Relaxed structures: GeS

Shear strain was applied to GeS between [010] and [001]. The strain is the decrease of the right angle between them, in hundredths of a radian. Only the atoms relaxed in the strained cells.

GeS (Pnma), +1.8% shear strain between [010] and [001], relaxed in r2SCAN+rVV10 (VASP):
{"group": "P2_1/c", "cell": {"a": 3.602, "b": 10.593, "c": 5.651, "beta": 128.56}, "sites": [["Ge", "4e", 0.3764, 0.6251, 0.6277], ["S", "4e", 0.2317, 0.6525, 0.9884]]}

GeS (Pnma), +1.8% shear strain between [010] and [001], relaxed in rev-vdW-DF2 (VASP):
{"group": "P2_1/c", "cell": {"a": 3.685, "b": 10.603, "c": 5.6, "beta": 130.12}, "sites": [["Ge", "4e", 0.3735, 0.6236, 0.6248], ["S", "4e", 0.2452, 0.65, 0.0021]]}

GeS (Pnma), +3.6% shear strain between [010] and [001], relaxed in r2SCAN+rVV10 (VASP):
{"group": "P2_1/c", "cell": {"a": 3.603, "b": 10.593, "c": 5.601, "beta": 127.94}, "sites": [["Ge", "4e", 0.3767, 0.6251, 0.6285], ["S", "4e", 0.2264, 0.6526, 0.9892]]}

GeS (Pnma), +3.6% shear strain between [010] and [001], relaxed in rev-vdW-DF2 (VASP):
{"group": "P2_1/c", "cell": {"a": 3.686, "b": 10.603, "c": 5.55, "beta": 129.52}, "sites": [["Ge", "4e", 0.3716, 0.6235, 0.6249], ["S", "4e", 0.2379, 0.6501, 0.0021]]}

GeS (Pnma), +5.4% shear strain between [010] and [001], relaxed in r2SCAN+rVV10 (VASP):
{"group": "P2_1/c", "cell": {"a": 3.604, "b": 10.593, "c": 5.551, "beta": 127.31}, "sites": [["Ge", "4e", 0.3739, 0.625, 0.6276], ["S", "4e", 0.2184, 0.6527, 0.9885]]}

GeS (Pnma), +5.4% shear strain between [010] and [001], relaxed in rev-vdW-DF2 (VASP):
{"group": "P2_1/c", "cell": {"a": 3.686, "b": 10.603, "c": 5.499, "beta": 128.92}, "sites": [["Ge", "4e", 0.3695, 0.6233, 0.6247], ["S", "4e", 0.2302, 0.6504, 0.0018]]}

GeS (Pnma), +5.4% shear strain between [010] and [001], relaxed in LDA (GPAW) (doubtful: it relaxed to a cell whose proportions differ from the given one's by over 8%):
{"group": "P2_1/c", "cell": {"a": 3.648, "b": 10.211, "c": 5.315, "beta": 130.17}, "sites": [["Ge", "4e", 0.3658, 0.6187, 0.6148], ["S", "4e", 0.2386, 0.6474, 0.0055]]}
